Relaxed structures: MnMoCN

Shear strain was applied to MnMoCN between [0001] and [1-100]. The strain is the decrease of the right angle between them, in hundredths of a radian. Only the atoms relaxed in the strained cells.

MnMoCN (P-6m2), +1.12% shear strain between [0001] and [1-100], spin-polarized, relaxed in PBEsol (VASP):
{"group": "Cm", "cell": {"a": 4.904, "b": 2.831, "c": 10.526, "beta": 90.64}, "sites": [["C", "2a", 0.1663, 0.5, 0.8632], ["C", "2a", 0.1668, 0.5, 0.1368], ["Mn", "2a", 0.0015, 0, 0.2491], ["Mn", "2a", 0.4983, 0.5, 0.751], ["Mo", "2a", 0.0001, 0, 0.5], ["Mo", "2a", 0.4999, 0.5, 0], ["N", "2a", 0.3326, 0, 0.3734], ["N", "2a", 0.3344, 0, 0.6265]]}

MnMoCN (P-6m2), +2.25% shear strain between [0001] and [1-100], spin-polarized, relaxed in PBEsol (VASP):
{"group": "Cm", "cell": {"a": 4.904, "b": 2.831, "c": 10.526, "beta": 91.29}, "sites": [["C", "2a", 0.1658, 0.5, 0.8632], ["C", "2a", 0.1669, 0.5, 0.1368], ["Mn", "2a", 0.003, 0, 0.249], ["Mn", "2a", 0.4963, 0.5, 0.7511], ["Mo", "2a", 0.0005, 0, 0.5], ["Mo", "2a", 0.4997, 0.5, 0.0001], ["N", "2a", 0.3321, 0, 0.3734], ["N", "2a", 0.3357, 0, 0.6264]]}

MnMoCN (P-6m2), +3.38% shear strain between [0001] and [1-100], spin-polarized, relaxed in PBEsol (VASP):
{"group": "Cm", "cell": {"a": 4.904, "b": 2.831, "c": 10.527, "beta": 91.94}, "sites": [["C", "2a", 0.165, 0.5, 0.8632], ["C", "2a", 0.1669, 0.5, 0.1368], ["Mn", "2a", 0.0044, 0, 0.249], ["Mn", "2a", 0.4938, 0.5, 0.7513], ["Mo", "2a", 0.0011, 0, 0.4999], ["Mo", "2a", 0.4993, 0.5, 0.0001], ["N", "2a", 0.3319, 0, 0.3735], ["N", "2a", 0.3375, 0, 0.6262]]}
